Ti3CrZn2C (Fd-3m)

The starting structure is that of Ti3NiAl2C (Fd-3m), with Ni replaced by Cr, and Al replaced by Zn.

Method
VASP relaxed the atoms and the lattice in PBE, with PBE PAW potentials (C, Ti_pv, Cr_pv, Zn), a 520 eV cutoff, Gaussian smearing of 0.1 eV and 4×4×4 k-points along the computed cell's own vectors. The spins are collinear and spin–orbit coupling is left out, so no moment has an orbital part. An atom's moment is the part within a sphere round it, so the atoms' moments needn't add up to the cell's. In a test, such moments on V to Ni lay typically 0.2 to 0.4 μB from measured ordered moments. In a test, a search of spin orders like the one below ended with antiparallel spins for three in four known antiferromagnets, and with parallel ones for seven in eight ferromagnets.

Computing times, on virtual CPUs of a shared Intel Xeon server
Method | k-points | Work | Runs | Total CPU time
PBE (VASP) | 4×4×4 | 1 cell of 28 atoms, relaxed | 4 | 4.6 h
A total includes any relaxation, mostly from another method's geometry, and further runs for band edges, spin states, other properties or references, whose cells and meshes can differ.

The PBE formation energy is against the pure elements, each relaxed by the same method, and has no fitted corrections. In a test on known compounds, such values lay typically 0.05 eV per atom from measured enthalpies, and over 0.18 in one case of ten. It doesn't show whether the crystal is stable against other compounds.

Structure
The crystal is cubic (Fd-3m). Its 28-atom cell in fractional coordinates:
a, b, c = 8.194, 8.194, 8.194 Å; α, β, γ = 60°, 60°, 60°
C 0.125 0.625 0.125
C 0.125 0.125 0.625
C 0.625 0.125 0.125
C 0.125 0.125 0.125
Ti 0.4352 0.4352 0.0648
Ti 0.1852 0.8148 0.8148
Ti 0.8148 0.1852 0.1852
Ti 0.1852 0.1852 0.8148
Ti 0.1852 0.8148 0.1852
Ti 0.8148 0.1852 0.8148
Ti 0.0648 0.4352 0.0648
Ti 0.0648 0.4352 0.4352
Ti 0.4352 0.0648 0.0648
Ti 0.4352 0.0648 0.4352
Ti 0.8148 0.8148 0.1852
Ti 0.0648 0.0648 0.4352
Cr 0.625 0.125 0.625
Cr 0.625 0.625 0.125
Cr 0.125 0.625 0.625
Cr 0.625 0.625 0.625
Zn 0.4145 0.7566 0.4145
Zn 0.8355 0.8355 0.4934
Zn 0.4934 0.8355 0.8355
Zn 0.8355 0.8355 0.8355
Zn 0.7566 0.4145 0.4145
Zn 0.4145 0.4145 0.4145
Zn 0.4145 0.4145 0.7566
Zn 0.8355 0.4934 0.8355

Spin moments in μB, in the same order of atoms:
PBE: 0.01 0.01 0.01 0.01 −0.23 −0.23 −0.23 −0.23 −0.23 −0.23 −0.23 −0.23 −0.23 −0.23 −0.23 −0.23 2.68 2.68 2.68 2.68 0.00 0.00 0.00 0.00 0.00 0.00 0.00 0.00

Results
Net spin moment of the 28-atom cell: PBE gives 7.94 μB
Formation energy: PBE gives −0.254 eV/atom
Volume: PBE gives 13.89 Å³ per atom

In PBE the state given has parallel spins, and no gap or one of under 0.1 eV. Its spins started with sizes of 3 μB on Cr. The crystal was first relaxed from a start with parallel spins, and two other patterns of signs were then tried at that geometry. The first state is the one given. The nearest other had antiparallel spins that don't cancel, with a net moment of 4.17 μB for this cell, and lay 68 meV per atom of Cr above it. An order that wasn't tried may lie lower. The relaxation kept the symmetry of the atoms and their starting spins. Any distortions of under 0.02 Å were then averaged out.